Relaxed structures: Rh2ZnGe

Films of Rh2ZnGe with (110) faces were cut to different thicknesses. Each has the bulk's composition, and bare surfaces. Indices refer to the conventional cell of the ordered crystal (Fm-3m). The in-plane lattice was held at the bulk's, and all atoms relaxed.

Rh2ZnGe (Fm-3m), relaxed in r2SCAN+D3(BJ)-ATM:
{"group": "Fm-3m", "cell": {"a": 5.981}, "sites": [["Ge", "4b", 0, 0, 0.5], ["Rh", "8c", 0.25, 0.25, 0.25], ["Zn", "4a", 0, 0, 0]]}

The (110) surface of Rh2ZnGe (Fm-3m), 4.2 Å film, relaxed in r2SCAN:
8
Lattice="4.2395 0 0 0 5.9956 0 0 0 15.1122" pbc="T T F"
Zn 2.12 2.998 6.304
Ge 2.12 0 6.507
Rh 0 1.458 6.618
Rh 0 4.538 6.618
Rh 2.12 1.54 8.494
Rh 2.12 4.456 8.494
Ge 0 2.998 8.605
Zn 0 0 8.809

The (110) surface of Rh2ZnGe (Fm-3m), 4.2 Å film, relaxed in PBEsol:
8
Lattice="4.2244 0 0 0 5.9743 0 0 0 15.1122" pbc="T T F"
Zn 2.112 2.987 6.296
Ge 2.112 0 6.501
Rh 0 1.449 6.626
Rh 0 4.526 6.626
Rh 2.112 1.538 8.486
Rh 2.112 4.436 8.486
Ge 0 2.987 8.612
Zn 0 0 8.817

The (110) surface of Rh2ZnGe (Fm-3m), 4.2 Å film, relaxed in r2SCAN+D3(BJ)-ATM:
8
Lattice="4.229 0 0 0 5.9807 0 0 0 15.1122" pbc="T T F"
Zn 2.115 2.99 6.303
Ge 2.115 0 6.503
Rh 0 1.455 6.617
Rh 0 4.526 6.617
Rh 2.115 1.535 8.495
Rh 2.115 4.446 8.495
Ge 0 2.99 8.609
Zn 0 0 8.809

The (110) surface of Rh2ZnGe (Fm-3m), 6.3 Å film, relaxed in r2SCAN:
12
Lattice="4.2395 0 0 0 5.9956 0 0 0 17.2244" pbc="T T F"
Zn 2.12 2.998 6.278
Ge 2.12 0 6.515
Rh 0 1.487 6.618
Rh 0 4.509 6.618
Zn 0 0 8.612
Rh 2.12 1.53 8.612
Ge 0 2.998 8.612
Rh 2.12 4.466 8.612
Rh 0 1.487 10.606
Rh 0 4.509 10.606
Ge 2.12 0 10.709
Zn 2.12 2.998 10.947

The (110) surface of Rh2ZnGe (Fm-3m), 6.3 Å film, relaxed in PBEsol:
12
Lattice="4.2244 0 0 0 5.9743 0 0 0 17.2244" pbc="T T F"
Zn 2.112 2.987 6.278
Ge 2.112 0 6.519
Rh 0 1.481 6.623
Rh 0 4.494 6.623
Zn 0 0 8.612
Rh 2.112 1.525 8.612
Ge 0 2.987 8.612
Rh 2.112 4.449 8.612
Rh 0 1.481 10.601
Rh 0 4.494 10.601
Ge 2.112 0 10.705
Zn 2.112 2.987 10.947

The (110) surface of Rh2ZnGe (Fm-3m), 6.3 Å film, relaxed in r2SCAN+D3(BJ)-ATM:
12
Lattice="4.229 0 0 0 5.9807 0 0 0 17.2244" pbc="T T F"
Zn 2.115 2.99 6.281
Ge 2.115 0 6.515
Rh 0 1.483 6.619
Rh 0 4.498 6.619
Zn 0 0 8.612
Rh 2.115 1.526 8.612
Ge 0 2.99 8.612
Rh 2.115 4.455 8.612
Rh 0 1.483 10.605
Rh 0 4.498 10.605
Ge 2.115 0 10.709
Zn 2.115 2.99 10.943

The (110) surface of Rh2ZnGe (Fm-3m), 8.4 Å film, relaxed in r2SCAN:
16
Lattice="4.2395 0 0 0 5.9956 0 0 0 19.3367" pbc="T T F"
Zn 2.12 2.998 6.242
Ge 2.12 0 6.471
Rh 0 1.486 6.621
Rh 0 4.51 6.621
Zn 0 0 8.632
Rh 2.12 1.499 8.646
Ge 0 2.998 8.593
Rh 2.12 4.497 8.646
Ge 2.12 0 10.743
Rh 0 1.499 10.691
Zn 2.12 2.998 10.705
Rh 0 4.497 10.691
Rh 2.12 1.512 12.715
Rh 2.12 4.484 12.715
Ge 0 2.998 12.866
Zn 0 0 13.094

The (110) surface of Rh2ZnGe (Fm-3m), 8.4 Å film, relaxed in PBEsol:
16
Lattice="4.2244 0 0 0 5.9743 0 0 0 19.3367" pbc="T T F"
Zn 2.112 2.987 6.248
Ge 2.112 0 6.477
Rh 0 1.48 6.632
Rh 0 4.495 6.632
Zn 0 0 8.638
Rh 2.112 1.494 8.646
Ge 0 2.987 8.601
Rh 2.112 4.481 8.646
Ge 2.112 0 10.736
Rh 0 1.494 10.691
Zn 2.112 2.987 10.698
Rh 0 4.481 10.691
Rh 2.112 1.508 12.704
Rh 2.112 4.467 12.704
Ge 0 2.987 12.86
Zn 0 0 13.089

The (110) surface of Rh2ZnGe (Fm-3m), 8.4 Å film, relaxed in r2SCAN+D3(BJ)-ATM:
16
Lattice="4.229 0 0 0 5.9807 0 0 0 19.3367" pbc="T T F"
Zn 2.115 2.99 6.248
Ge 2.115 0 6.472
Rh 0 1.482 6.625
Rh 0 4.499 6.625
Zn 0 0 8.634
Rh 2.115 1.496 8.647
Ge 0 2.99 8.597
Rh 2.115 4.485 8.647
Ge 2.115 0 10.74
Rh 0 1.495 10.69
Zn 2.115 2.99 10.702
Rh 0 4.486 10.69
Rh 2.115 1.508 12.711
Rh 2.115 4.472 12.711
Ge 0 2.99 12.864
Zn 0 0 13.088

The (110) surface of Rh2ZnGe (Fm-3m), 10.6 Å film, relaxed in r2SCAN:
20
Lattice="4.2395 0 0 0 5.9956 0 0 0 21.4489" pbc="T T F"
Zn 2.12 2.998 6.243
Ge 2.12 0 6.444
Rh 0 1.467 6.635
Rh 0 4.528 6.635
Ge 0 2.998 8.564
Zn 0 0 8.654
Rh 2.12 1.504 8.657
Rh 2.12 4.492 8.657
Ge 2.12 0 10.724
Rh 0 1.517 10.724
Zn 2.12 2.998 10.724
Rh 0 4.479 10.724
Zn 0 0 12.794
Rh 2.12 1.504 12.792
Rh 2.12 4.492 12.792
Ge 0 2.998 12.885
Rh 0 1.467 14.814
Rh 0 4.528 14.814
Ge 2.12 0 15.005
Zn 2.12 2.998 15.206

The (110) surface of Rh2ZnGe (Fm-3m), 10.6 Å film, relaxed in PBEsol:
20
Lattice="4.2244 0 0 0 5.9743 0 0 0 21.4489" pbc="T T F"
Zn 2.112 2.987 6.257
Ge 2.112 0 6.455
Rh 0 1.461 6.648
Rh 0 4.514 6.648
Ge 0 2.987 8.575
Zn 0 0 8.662
Rh 2.112 1.498 8.663
Rh 2.112 4.476 8.663
Ge 2.112 0 10.724
Rh 0 1.512 10.724
Zn 2.112 2.987 10.724
Rh 0 4.462 10.724
Zn 0 0 12.787
Rh 2.112 1.498 12.786
Rh 2.112 4.476 12.786
Ge 0 2.987 12.874
Rh 0 1.461 14.801
Rh 0 4.514 14.801
Ge 2.112 0 14.993
Zn 2.112 2.987 15.192

The (110) surface of Rh2ZnGe (Fm-3m), 10.6 Å film, relaxed in r2SCAN+D3(BJ)-ATM:
20
Lattice="4.229 0 0 0 5.9807 0 0 0 21.4489" pbc="T T F"
Zn 2.115 2.99 6.25
Ge 2.115 0 6.449
Rh 0 1.464 6.64
Rh 0 4.517 6.64
Ge 0 2.99 8.57
Zn 0 0 8.658
Rh 2.115 1.5 8.661
Rh 2.115 4.48 8.661
Ge 2.115 0 10.724
Rh 0 1.513 10.724
Zn 2.115 2.99 10.724
Rh 0 4.468 10.724
Zn 0 0 12.791
Rh 2.115 1.5 12.788
Rh 2.115 4.48 12.788
Ge 0 2.99 12.879
Rh 0 1.464 14.809
Rh 0 4.517 14.809
Ge 2.115 0 15
Zn 2.115 2.99 15.199
